ScSn2Si (I-4m2)

This crystal was built from ScAl2Si (I-4m2) by replacing Al by Sn.

Method
Structure relaxed by r2SCAN in our DFT code. Also run on that structure: all-electron LDA (VWN)+SOC (FLEUR). Relaxed separately: the hybrid HSE06 (our DFT code) and PBEsol (our DFT code).

Computing times, on virtual CPUs of a shared AMD EPYC server
Method | k-points | One run
r2SCAN (our DFT code) | 10×10×10 | 43 s on 1 CPU
r2SCAN (VASP) | 10×10×10 | not given
PBEsol (our DFT code) | 10×10×10 | 30 s on 1 CPU
LDA (VWN)+SOC (FLEUR) | 10×10×10 | not given
r2SCAN+SOC (our DFT code) | 10×10×10 | 93 s on 1 CPU
MS0 (VASP) | 10×10×10 | not given
HISS (our DFT code) | 8×8×8 | 52 s on 4 CPUs
HSE06 (our DFT code) | 8×8×8 | 48 s on 4 CPUs
RPA@r2SCAN (VASP) | n/a | not given
One run is the wall time to compute the 4-atom cell from scratch, at fixed geometry with those k-points, plus any analysis of its bands, orbitals and charges, which differs between methods. The RPA's time for a cell covers about twenty starts of its program, on the primitive cell and several k-meshes, which count as one run.

A machine-learned potential finds that this structure, once disturbed, distorts and gains at least 42 meV per atom. The Fermi velocity is from interpolated bands, which at times puts it 10 to 20% too low. HSE06 tends to make a metal's bands too wide and its moments too large, so a GGA is often nearer to measurement. The density of states is a broadened average over interpolated bands, and can be 20% or more from the value at the Fermi level itself.

Properties
Property | r2SCAN | HSE06 | PBEsol | LDA (VWN)+SOC
Formation energy (eV/atom) | −0.079 | −0.094 | −0.228 | n/a
Volume per atom (Å³) | 21.63 | 21.54 | 21.00 | n/a
Density of states at E_F (states/eV per atom) | 0.63 | 0.56 | 0.71 | 0.67
Highest phonon at Γ (cm⁻¹) | n/a | n/a | 223 | n/a
Mean Fermi velocity (10⁵ m/s) | 5.8 | 6.0 | 5.2 | 5.3

It has no band gap in r2SCAN, and the states at the Fermi level are mainly Sn p and Sc d. It has none in HISS or HSE06 either.

Stability
At 0 K, r2SCAN finds a vibration that is very soft or unstable. The RPA's numerical error is about 5 meV per atom in a crystal with a clear gap and 15 in one without, or at times three times that, so it doesn't resolve smaller differences. In RPA@r2SCAN (VASP), at the r2SCAN geometry, this crystal's formation energy from the elements is −0.086 eV/atom.

Structure
The crystal is tetragonal (I-4m2). Its primitive cell in JSON:
{"lattice_angstrom": [[-4.1716, 0.0, 0.0], [0.0, 4.1716, 0.0], [2.0858, -2.0858, -4.972]], "species": ["Sn", "Sn", "Si", "Sc"], "fractional": [[0.5, 0.5, 0.0], [0.25, 0.75, 0.5], [0.75, 0.25, 0.5], [0.0, 0.0, 0.0]]}